Relaxed structures: Cs4AuH3

In Cs4AuH3, every Cs atom was replaced by Na, K or Rb. Each began in the structure of Cs4AuH3, and the atoms and the lattice relaxed within its symmetry.

Cs4AuH3 (Fmmm), relaxed in PBEsol (GPAW):
{"group": "Fmmm", "cell": {"a": 9.352, "b": 13.031, "c": 18.271}, "sites": [["Au", "8i", 0, 0, 0.1139], ["Cs", "8d", 0.25, 0, 0.25], ["Cs", "8g", 0.2146, 0, 0.5], ["Cs", "16m", 0, 0.236, 0.3745], ["H", "8e", 0.25, 0.25, 0], ["H", "8f", 0.25, 0.25, 0.25], ["H", "8i", 0, 0, 0.3716]]}

Rb4AuH3 (Fmmm), held on the lattice of Cs4AuH3, relaxed in PBEsol (GPAW):
{"group": "Fmmm", "cell": {"a": 9.352, "b": 13.031, "c": 18.27}, "sites": [["Au", "8i", 0, 0, 0.1183], ["H", "8e", 0.25, 0.25, 0], ["H", "8f", 0.25, 0.25, 0.25], ["H", "8i", 0, 0, 0.3778], ["Rb", "8d", 0.25, 0, 0.25], ["Rb", "8g", 0.2227, 0, 0.5], ["Rb", "16m", 0, 0.2364, 0.3752]]}
